Ta4FeCu3 (Pmmm)

Ta4FeCu3 was derived from Hf4FeCu3 (Pmmm) by replacing Hf by Ta.

Method
VASP relaxed the cell in PBEsol, with PBE PAW potentials (Fe, Cu, Ta_pv), a 500 eV cutoff, Gaussian smearing of 0.1 eV. That geometry also served for LDA+SOC (VASP), r2SCAN (VASP) and mBEEF (VASP).

Computing times, on virtual CPUs of a shared Intel Xeon server
Method | k-points | One run
PBEsol (VASP) | 11×8×4 | not given
LDA+SOC (VASP) | 11×8×4 | not given
r2SCAN (VASP) | 11×8×4 | not given
mBEEF (VASP) | 11×8×4 | not given
PBEsol+DMFT (w2dynamics) | 12×8×4 | 5.5 min on 16 CPUs
One run is the wall time to compute the 8-atom cell from scratch, at fixed geometry with those k-points, plus any analysis of its bands, orbitals and charges, which differs between methods. DMFT's k-points and times are for primitive cells, which can have fewer atoms, and one run covers its bands and all the iterations of its loop.

A machine-learned potential finds that this structure, once disturbed, distorts and gains at least 14 meV per atom. mBEEF is a meta-GGA that was fitted to molecules, solids and adsorption together. The density of states is a broadened average over interpolated bands, and can be 20% or more from the value at the Fermi level itself. The spins were started parallel, and another order may lie lower.

Properties
Method | Formation energy (eV/atom) | Spin moment per atom (μB) | Volume per atom (Å³) | Density of states at E_F (states/eV per atom)
PBEsol | 0.115 | 0.11 | 14.47 | 0.70
LDA+SOC | n/a | 0.07 | n/a | 0.77
r2SCAN | n/a | 0.15 | n/a | 0.61
mBEEF | n/a | 0.17 | n/a | 0.62

It has no band gap in PBEsol, and the states at the Fermi level are mainly Ta d and Fe d. r2SCAN-L in the program VASP has no result, as it failed a test of convergence. The machine-learned potential MACE-MPA-0 has no result, as it relaxes the crystal to another structure. Dynamical mean-field theory (PBEsol+DMFT in w2dynamics; U = 6.6 eV and J = 0.82 eV on Fe d) describes the paramagnet at 600 K. Such results depend on U and J. The paramagnet is a metal whose quasiparticles are damped, so its mass enhancement is rough. It has a mass enhancement of 1.5 and unscreened d moments of up to 0.9 μB.

Stability
In PBEsol it is unstable against its elements.

Structure
{"space_group": "Pmmm (No. 47)", "abc_angstrom": [3.076, 4.354, 8.643], "angles": [90, 90, 90], "sites": [["Fe", "1f", 0.5, 0.5, 0], ["Cu", "1h", 0.5, 0.5, 0.5], ["Cu", "2s", 0.5, 0, 0.2537], ["Ta", "1a", 0, 0, 0], ["Ta", "1c", 0, 0, 0.5], ["Ta", "2r", 0, 0.5, 0.2422]]}